Relaxed structures: Mg2AgO6I

In Mg2AgO6I, every I atom was replaced by Cl or Br. Each began in the structure of Mg2AgO6I, and the atoms and the lattice relaxed within its symmetry.

Mg2AgO6I (R3), relaxed in r2SCAN (VASP):
{"group": "R3", "cell": {"a": 5.37, "c": 13.444}, "sites": [["Ag", "3a", 0, 0, 0.9748], ["I", "3a", 0, 0, 0.7217], ["Mg", "3a", 0, 0, 0.2226], ["Mg", "3a", 0, 0, 0.5094], ["O", "9b", 0.0273, 0.3053, 0.7991], ["O", "9b", 0.1015, 0.7337, 0.2989]]}

Mg2AgO6I (R3), relaxed in PBEsol (VASP):
{"group": "R3", "cell": {"a": 5.377, "c": 13.472}, "sites": [["Ag", "3a", 0, 0, 0.0254], ["I", "3a", 0, 0, 0.2777], ["Mg", "3a", 0, 0, 0.4906], ["Mg", "3a", 0, 0, 0.7775], ["O", "9b", 0.0343, 0.6064, 0.0349], ["O", "9b", 0.0522, 0.359, 0.8672]]}

Mg2AgO6Cl (R3), unstable to distortion according to a learned potential, relaxed in PBEsol (VASP):
{"group": "R3", "cell": {"a": 5.301, "c": 15.509}, "sites": [["Ag", "3a", 0, 0, 0.0303], ["Cl", "3a", 0, 0, 0.2428], ["Mg", "3a", 0, 0, 0.4589], ["Mg", "3a", 0, 0, 0.7733], ["O", "9b", 0.0159, 0.6361, 0.0527], ["O", "9b", 0.0696, 0.3954, 0.8714]]}

Mg2AgO6Br (R3), unstable to distortion according to a learned potential, relaxed in PBEsol (VASP):
{"group": "R3", "cell": {"a": 5.319, "c": 13.737}, "sites": [["Ag", "3a", 0, 0, 0.0212], ["Br", "3a", 0, 0, 0.7169], ["Mg", "3a", 0, 0, 0.2282], ["Mg", "3a", 0, 0, 0.5094], ["O", "9b", 0.0349, 0.3504, 0.7913], ["O", "9b", 0.0568, 0.6785, 0.2911]]}

Mg2AgO6Br (R3), held on the lattice of Mg2AgO6I, relaxed in r2SCAN (VASP) (doubtful: the cell's symmetry or starting geometry may have kept it from a lower structure):
{"group": "R3", "cell": {"a": 5.368, "c": 13.434}, "sites": [["Ag", "3a", 0, 0, 0.9799], ["Br", "3a", 0, 0, 0.2844], ["Mg", "3a", 0, 0, 0.4934], ["Mg", "3a", 0, 0, 0.7724], ["O", "9b", 0.0105, 0.3095, 0.8746], ["O", "9b", 0.0173, 0.7321, 0.3745]]}

Mg2AgO6Br (R3), held on the lattice of Mg2AgO6I, relaxed in PBEsol (VASP):
{"group": "R3", "cell": {"a": 5.377, "c": 13.473}, "sites": [["Ag", "3a", 0, 0, 0.0202], ["Br", "3a", 0, 0, 0.7177], ["Mg", "3a", 0, 0, 0.2292], ["Mg", "3a", 0, 0, 0.5076], ["O", "9b", 0.0353, 0.3531, 0.7913], ["O", "9b", 0.0586, 0.6784, 0.2914]]}
